Magnetic moments of Mn9Ni3O16 (C2)

The starting structure is that of Mn9Zn3O16 (P-4m2), with Zn replaced by Ni.

Method
VASP relaxed the atoms and the lattice in PBE+U, with PBE PAW potentials (O, Mn_pv, Ni_pv), a 520 eV cutoff, Gaussian smearing of 0.05 eV, U = 3.9 eV on Mn d, U = 6.2 eV on Ni d and 4×4×3 k-points along the computed cell's own vectors. r2SCAN was run once at that geometry, with no U, from the same starting spins. The spins are collinear and spin–orbit coupling is left out, so no moment has an orbital part. An atom's moment is the part within a sphere round it, so the atoms' moments needn't add up to the cell's. In a test, such moments on V to Ni lay typically 0.2 to 0.4 μB from measured ordered moments. In a test, a search of spin orders like the one below ended with antiparallel spins for three in four known antiferromagnets, and with parallel ones for seven in eight ferromagnets.

Computing times, on virtual CPUs of a shared server
Method | k-points | Work | Runs | Total CPU time
PBE+U (VASP) | 4×4×3 | 1 cell of 28 atoms, relaxed | 13 | 23 h
r2SCAN (VASP) | 4×4×3 | 1 cell of 28 atoms, fixed geometry | 1 | 2.4 h
A total includes any relaxation, mostly from another method's geometry, and further runs for band edges, spin states, other properties or references, whose cells and meshes can differ.

The PBE+U formation energy is against the pure elements, each relaxed by the same method but with no U on Mn or Ni. It includes the fitted corrections of Wang et al. (2021) that the Materials Project uses: −0.687 eV for each O, −1.668 eV for each Mn and −2.541 eV for each Ni. In a test on known compounds, such values lay typically 0.05 eV per atom from measured enthalpies, and over 0.18 in one case of ten. It doesn't show whether the crystal is stable against other compounds.

Structure
The crystal is monoclinic, C2 (No. 5), with a = 8.358 Å, b = 8.014 Å, c = 9.498 Å, β = 90.3°. These and the sites are of the conventional cell, and the computed one has 28 atoms.

Element | Site | Position | Spin moment in PBE+U (μB) | Spin moment in r2SCAN (μB)
O | 4c | 0.1126, 0.8806, 0.1214 | 0.01 | −0.01
O | 4c | 0.1153, 0.3835, 0.6198 | 0.01 | −0.01
O | 4c | 0.1431, 0.3658, 0.1358 | 0.04 | 0.06
O | 4c | 0.3530, 0.3714, 0.3678 | 0.05 | 0.07
O | 4c | 0.3595, 0.1343, 0.1368 | −0.03 | −0.03
O | 4c | 0.1341, 0.1331, 0.3724 | −0.01 | 0.01
O | 4c | 0.1076, 0.1194, 0.8840 | −0.04 | −0.06
O | 4c | 0.1037, 0.6209, 0.3830 | −0.04 | −0.07
Mn | 4c | 0.3775, 0.3759, 0.1288 | 3.87 | 3.74
Mn | 4c | 0.1189, 0.3765, 0.3747 | 3.84 | 3.70
Mn | 4c | 0.1267, 0.1242, 0.1266 | −3.82 | −3.67
Mn | 4c | 0.3687, 0.1270, 0.3777 | −3.84 | −3.70
Mn | 2a | 0, 0.4991, 0 | 4.55 | 4.42
Ni | 2b | 0, 0.9918, 1/2 | 1.81 | 1.66
Ni | 4c | 0.2500, 0.2421, 0.7489 | −1.81 | −1.66

Results
Net spin moment of the 28-atom cell: PBE+U gives 3.00 μB, r2SCAN gives 3.00 μB
Formation energy: PBE+U gives −1.833 eV/atom
Volume: PBE+U gives 11.36 Å³ per atom

In PBE+U the state given has antiparallel spins that don't cancel, and a gap at the computed k-points. Its spins started with sizes of 5 μB on Mn and 3 μB on Ni. The crystal was first relaxed from a start with parallel spins, and two other patterns of signs were then tried at that geometry. The lower lay 77 meV per atom of Mn or Ni below the first state, so it was relaxed in its turn and is the one given. The first had parallel spins, with a net moment of 43.00 μB for this cell. An order that wasn't tried may lie lower. The relaxation kept the symmetry of the atoms and their starting spins. Any distortions of under 0.02 Å were then averaged out. The crystal started in the space group P-4m2 and ended in C2. That change may belong to this one state at 0 K, and need not be seen in a sample.